Relaxed structures: Sn6GeSi3

In Sn6GeSi3, every Ge atom was replaced by C or Pb. Each began in the structure of Sn6GeSi3, and the atoms and the lattice relaxed within its symmetry.

Sn6GeSi3 (Cm), relaxed in PBEsol (GPAW):
{"group": "Cm", "cell": {"a": 22.402, "b": 4.311, "c": 6.112, "beta": 105.43}, "sites": [["Ge", "2a", 0.3989, 0, 0.9319], ["Si", "2a", 0.101, 0.5, 0.0956], ["Si", "2a", 0.3074, 0.5, 0.2955], ["Si", "2a", 0.3919, 0.5, 0.1337], ["Sn", "2a", 0.0962, 0, 0.3295], ["Sn", "2a", 0.203, 0, 0.6909], ["Sn", "2a", 0.2038, 0.5, 0.9758], ["Sn", "2a", 0.3109, 0, 0.5417], ["Sn", "2a", 0.4885, 0.5, 0.4809], ["Sn", "2a", 0.4984, 0, 0.7746]]}

Sn6CSi3 (Cm), unstable to distortion according to a learned potential, relaxed in PBEsol (GPAW):
{"group": "Cm", "cell": {"a": 22.064, "b": 3.993, "c": 5.887, "beta": 105.08}, "sites": [["C", "2a", 0.3972, 0, 0.9211], ["Si", "2a", 0.0943, 0.5, 0.0934], ["Si", "2a", 0.3185, 0.5, 0.288], ["Si", "2a", 0.3918, 0.5, 0.0526], ["Sn", "2a", 0.0956, 0, 0.3634], ["Sn", "2a", 0.2047, 0.5, 0.0159], ["Sn", "2a", 0.2108, 0, 0.6944], ["Sn", "2a", 0.3257, 0, 0.5738], ["Sn", "2a", 0.4778, 0.5, 0.4537], ["Sn", "2a", 0.4836, 0, 0.7935]]}

Sn6PbSi3 (Cm), relaxed in PBEsol (GPAW):
{"group": "Cm", "cell": {"a": 22.729, "b": 4.407, "c": 6.25, "beta": 105.54}, "sites": [["Pb", "2a", 0.1004, 0.5, 0.0682], ["Si", "2a", 0.1083, 0, 0.8325], ["Si", "2a", 0.1965, 0, 0.7041], ["Si", "2a", 0.3952, 0, 0.9012], ["Sn", "2a", 0.0077, 0, 0.5136], ["Sn", "2a", 0.1975, 0.5, 0.4741], ["Sn", "2a", 0.2958, 0, 0.0336], ["Sn", "2a", 0.3014, 0.5, 0.3118], ["Sn", "2a", 0.4041, 0.5, 0.6812], ["Sn", "2a", 0.493, 0, 0.2296]]}

Sn6PbSi3 (Cm), held on the lattice of Sn6GeSi3, relaxed in r2SCAN (VASP):
{"group": "Cm", "cell": {"a": 22.51, "b": 4.328, "c": 6.141, "beta": 105.45}, "sites": [["Pb", "2a", 0.4, 0, 0.9314], ["Si", "2a", 0.1051, 0.5, 0.0993], ["Si", "2a", 0.3036, 0.5, 0.2958], ["Si", "2a", 0.3914, 0.5, 0.1667], ["Sn", "2a", 0.0075, 0.5, 0.7713], ["Sn", "2a", 0.0954, 0, 0.3189], ["Sn", "2a", 0.1984, 0, 0.6871], ["Sn", "2a", 0.2044, 0.5, 0.9682], ["Sn", "2a", 0.3025, 0, 0.5265], ["Sn", "2a", 0.4917, 0.5, 0.4848]]}

Sn6PbSi3 (Cm), held on the lattice of Sn6GeSi3, relaxed in PBEsol (GPAW):
{"group": "Cm", "cell": {"a": 22.402, "b": 4.311, "c": 6.112, "beta": 105.43}, "sites": [["Pb", "2a", 0.4004, 0, 0.9309], ["Si", "2a", 0.1055, 0.5, 0.1003], ["Si", "2a", 0.3034, 0.5, 0.2966], ["Si", "2a", 0.3913, 0.5, 0.1653], ["Sn", "2a", 0.0078, 0.5, 0.7715], ["Sn", "2a", 0.0949, 0, 0.319], ["Sn", "2a", 0.1982, 0, 0.6863], ["Sn", "2a", 0.2046, 0.5, 0.9677], ["Sn", "2a", 0.3027, 0, 0.5275], ["Sn", "2a", 0.4913, 0.5, 0.4849]]}
